Relaxed structures: Al7P5Sb2

In Al7P5Sb2, one Al atom in 21 (site 1 of 7) was replaced by Ru or Pb. All runs used one cell of 42 atoms, in which the atoms and the lattice relaxed.

Al7P5Sb2 (Cm), relaxed in r2SCAN (VASP):
{"group": "Cm", "cell": {"a": 6.936, "b": 4.004, "c": 23.133, "beta": 95.73}, "sites": [["Al", "2a", 0.0014, 0, 0.0041], ["Al", "2a", 0.0688, 0.5, 0.7065], ["Al", "2a", 0.1458, 0, 0.4372], ["Al", "2a", 0.213, 0.5, 0.1392], ["Al", "2a", 0.2899, 0, 0.8697], ["Al", "2a", 0.3572, 0.5, 0.5716], ["Al", "2a", 0.4246, 0, 0.2739], ["P", "2a", 0.0357, 0, 0.1073], ["P", "2a", 0.18, 0, 0.54], ["P", "2a", 0.2474, 0.5, 0.2423], ["P", "2a", 0.3242, 0, 0.9725], ["P", "2a", 0.3916, 0.5, 0.6748], ["Sb", "2a", 0.1072, 0.5, 0.8217], ["Sb", "2a", 0.4631, 0, 0.3892]]}

Al7P5Sb2 (Cm), relaxed in PBEsol (VASP):
{"group": "Cm", "cell": {"a": 6.928, "b": 3.999, "c": 23.106, "beta": 95.73}, "sites": [["Al", "2a", 0.0014, 0, 0.0041], ["Al", "2a", 0.0688, 0.5, 0.7063], ["Al", "2a", 0.1458, 0, 0.4373], ["Al", "2a", 0.2131, 0.5, 0.1391], ["Al", "2a", 0.2899, 0, 0.8699], ["Al", "2a", 0.3572, 0.5, 0.5716], ["Al", "2a", 0.4246, 0, 0.2738], ["P", "2a", 0.0358, 0, 0.1074], ["P", "2a", 0.18, 0, 0.5402], ["P", "2a", 0.2474, 0.5, 0.2424], ["P", "2a", 0.3243, 0, 0.9727], ["P", "2a", 0.3916, 0.5, 0.6749], ["Sb", "2a", 0.1071, 0.5, 0.8215], ["Sb", "2a", 0.463, 0, 0.389]]}

Ru substituting for Al (site 1 of 7) in Al7P5Sb2 (Cm), 1 in 21, spin-polarized, relaxed in r2SCAN (VASP):
42
Lattice="-6.0131 -3.4717 0.0117 5.9867 -3.426 -0.0058 1.9706 1.1377 22.9864" pbc="T T T"
P 4.018 -2.32 0.547
P -4.021 -2.322 0.559
P -0.026 -2.258 0.553
Al -4.018 -2.32 2.896
Al -0.016 -2.292 2.892
Al 3.993 -2.294 2.886
Sb -0.034 -4.606 4.072
Sb -2.024 -1.169 4.079
Sb 1.981 -1.152 4.067
Al -0.028 -4.603 6.73
Al -2.016 -1.164 6.734
Al 1.987 -1.149 6.724
P -2.027 -3.465 7.471
P 1.972 -3.449 7.465
P -0.014 -0.008 7.46
Al -2.028 -3.465 9.843
Al 1.972 -3.45 9.837
Al -0.014 -0.008 9.834
P -4.028 -2.326 10.584
P -0.028 -2.31 10.574
P 3.973 -2.295 10.568
Al -4.017 -2.319 12.948
Al -0.017 -2.303 12.936
Al 3.984 -2.289 12.93
Sb -0.046 -4.612 14.08
Sb -2.029 -1.171 14.08
Sb 1.969 -1.16 14.074
Al 1.971 -1.16 16.75
Al -0.045 -4.611 16.755
Al -2.024 -1.169 16.755
P -2.049 -3.467 17.465
P 1.959 -3.467 17.459
P -0.019 -0.011 17.462
Al -2.046 -3.464 19.863
Al 1.964 -3.466 19.857
Al -0.014 -0.008 19.861
P -0.036 -2.317 20.531
P 3.962 -2.299 20.526
P -4.036 -2.33 20.665
Al -0.037 -2.327 22.901
Al 3.953 -2.295 22.895
Ru -4.026 -2.324 22.951

Pb substituting for Al (site 1 of 7) in Al7P5Sb2 (Cm), 1 in 21, spin-polarized, relaxed in r2SCAN (VASP):
42
Lattice="-6.0571 -3.4971 0 6.0578 -3.4982 0 2.0191 1.1657 23.0852" pbc="T T T"
Pb -0.002 -0.001 0.021
P 0.001 -2.641 0.726
P -3.773 -2.178 0.725
P 3.771 -2.177 0.726
Al 0 -2.388 3.067
Al -3.989 -2.303 3.067
Al 3.99 -2.304 3.067
Sb 0.001 -4.704 4.151
Sb -1.983 -1.145 4.151
Sb 1.984 -1.145 4.151
Al 0 -4.675 6.811
Al -2.009 -1.16 6.81
Al 2.009 -1.16 6.811
P -2.018 -3.498 7.516
P 2.019 -3.497 7.516
P 0 0 7.546
Al -2.018 -3.498 9.896
Al 2.02 -3.497 9.896
Al -0.001 0 9.915
P -4.035 -2.33 10.614
P 0 -2.334 10.62
P 4.036 -2.331 10.62
Al -4.036 -2.33 12.98
Al 0.001 -2.334 12.989
Al 4.037 -2.331 12.989
Sb 0.004 -4.667 14.07
Sb -2.02 -1.166 14.07
Sb 2.018 -1.162 14.07
Al 0.006 -4.667 16.726
Al -2.024 -1.169 16.727
Al 2.019 -1.16 16.726
P -2.009 -3.503 17.439
P 2.02 -3.486 17.439
P -0.01 -0.006 17.44
Al -2.006 -3.505 19.815
Al 2.02 -3.483 19.815
Al -0.013 -0.007 19.815
P -4.038 -2.331 20.411
P 0 -2.331 20.576
P 4.039 -2.332 20.576
Al -0.001 -2.331 22.961
Al 4.038 -2.333 22.962

Pb substituting for Al (site 1 of 7) in Al7P5Sb2 (Cm), 1 in 21, spin-polarized, relaxed in PBEsol (VASP):
42
Lattice="-6.0484 -3.492 -0.0002 6.0474 -3.4904 0.0001 2.0166 1.1643 23.0535" pbc="T T T"
Pb -0.001 0 0.016
P 0 -2.625 0.715
P -3.775 -2.18 0.717
P 3.774 -2.178 0.716
Al 0 -2.385 3.055
Al -3.982 -2.299 3.056
Al 3.982 -2.298 3.055
Sb -0.002 -4.699 4.152
Sb -1.979 -1.143 4.152
Sb 1.977 -1.142 4.152
Al 0 -4.666 6.805
Al -2.005 -1.158 6.805
Al 2.006 -1.157 6.805
P -2.015 -3.491 7.503
P 2.016 -3.49 7.503
P 0 0 7.536
Al -2.015 -3.492 9.882
Al 2.016 -3.489 9.883
Al 0 0 9.905
P -4.029 -2.326 10.592
P 0 -2.331 10.6
P 4.029 -2.325 10.601
Al -4.029 -2.326 12.957
Al 0 -2.331 12.968
Al 4.029 -2.325 12.968
Sb 0.003 -4.66 14.059
Sb -2.018 -1.165 14.059
Sb 2.013 -1.158 14.059
Al 0.007 -4.658 16.711
Al -2.021 -1.167 16.711
Al 2.017 -1.155 16.712
P -2.006 -3.497 17.417
P 2.016 -3.479 17.417
P -0.009 -0.005 17.417
Al -2.003 -3.499 19.793
Al 2.016 -3.475 19.793
Al -0.013 -0.008 19.793
P -4.032 -2.328 20.382
P 0 -2.327 20.543
P 4.032 -2.327 20.543
Al -0.001 -2.327 22.925
Al 4.032 -2.328 22.925
